Relaxed structures: SiC

In SiC, one C atom in 27 was replaced by P, As or Sb. All runs used one cell of 54 atoms, in which the atoms and the lattice relaxed.

Sb substituting for C in SiC (F-43m), 1 in 27, spin-polarized, relaxed in PBEsol (VASP):
{"group": "F-43m", "cell": {"a": 13.248}, "sites": [["C", "16e", 0.0833, 0.0833, 0.9167], ["C", "16e", 0.0834, 0.0834, 0.5834], ["C", "24g", 0.0834, 0.25, 0.75], ["C", "48h", 0.08, 0.08, 0.2493], ["Sb", "4c", 0.25, 0.25, 0.25], ["Si", "4a", 0, 0, 0], ["Si", "16e", 0.1491, 0.1491, 0.3509], ["Si", "16e", 0.1667, 0.1667, 0.6667], ["Si", "24f", 0, 0, 0.333], ["Si", "48h", 0.0009, 0.1667, 0.8333]]}
